Relaxed structures: GeO2

Biaxial strain was applied to GeO2 in the (100) plane. Positive strain is tensile. The atoms and the rest of the lattice relaxed, so that the only stress is the imposed one.

GeO2 (P42/mnm), -1% biaxial strain in the (100) plane, relaxed in PBE (VASP):
{"group": "Pnnm", "cell": {"a": 4.441, "b": 4.537, "c": 2.879}, "sites": [["Ge", "2a", 0, 0, 0], ["O", "4g", 0.1981, 0.8119, 0.5]]}

GeO2 (P42/mnm), +1% biaxial strain in the (100) plane, relaxed in PBE (VASP):
{"group": "Pnnm", "cell": {"a": 4.437, "b": 4.531, "c": 2.937}, "sites": [["Ge", "2a", 0, 0, 0], ["O", "4g", 0.197, 0.8111, 0.5]]}

GeO2 (P42/mnm), +2% biaxial strain in the (100) plane, relaxed in PBE (VASP):
{"group": "Pnnm", "cell": {"a": 4.391, "b": 4.576, "c": 2.966}, "sites": [["Ge", "2a", 0, 0, 0], ["O", "4g", 0.1999, 0.8139, 0.5]]}

GeO2 (P42/mnm), +2% biaxial strain in the (100) plane, other dimensions held, relaxed in PBE (VASP):
{"group": "Pnnm", "cell": {"a": 4.486, "b": 4.576, "c": 2.966}, "sites": [["Ge", "2a", 0, 0, 0], ["O", "4g", 0.195, 0.8111, 0.5]]}
